PbRuP2 (R3m)

The starting structure is that of InP (F-43m), with In replaced by equal parts of Pb and Ru in one ordered arrangement.

PBEsol: plane-wave DFT (GPAW), gave the structure
PET-OMat-S: machine-learned potential, relaxed for itself

Computing times, on virtual CPUs of a shared server
Method | k-points | One run
PBEsol (GPAW) | 11×11×11 | 3 min on 6 CPUs
revTPSS (VASP) | 11×11×11 | not given
PET-OMat-S | n/a | under 1 s on 1 CPU
One run is the wall time to compute the 4-atom cell from scratch, at fixed geometry with those k-points, plus any analysis of its bands, orbitals and charges, which differs between methods.

A machine-learned potential finds that this structure, once disturbed, distorts and gains at least 80 meV per atom. The density of states is a broadened average over interpolated bands, and can be 20% or more from the value at the Fermi level itself. The formation energy's elemental references include orthorhombic P. The Fermi velocity is from interpolated bands, which at times puts it 10 to 20% too low.

The crystal is trigonal, R3m (No. 160, hexagonal axes), with a = 3.851 Å, c = 20.541 Å. Its sites are P 3a (0, 0, 0.1047), 3a (0, 0, 0.6412); Ru 3a (0, 0, 0.9965); Pb 3a (0, 0, 0.5076).

Method | Formation energy (eV/atom) | Volume per atom (Å³) | Density of states at E_F (states/eV per atom) | Mean Fermi velocity (10⁵ m/s)
PBEsol | 0.106 | 21.98 | 0.67 | 4.5
PET-OMat-S | 0.054 | 23.19 | n/a | n/a

It has no band gap in PBEsol.

At 0 K, PET-OMat-S finds almost no stiffness against one strain. In PBEsol it is unstable against its elements.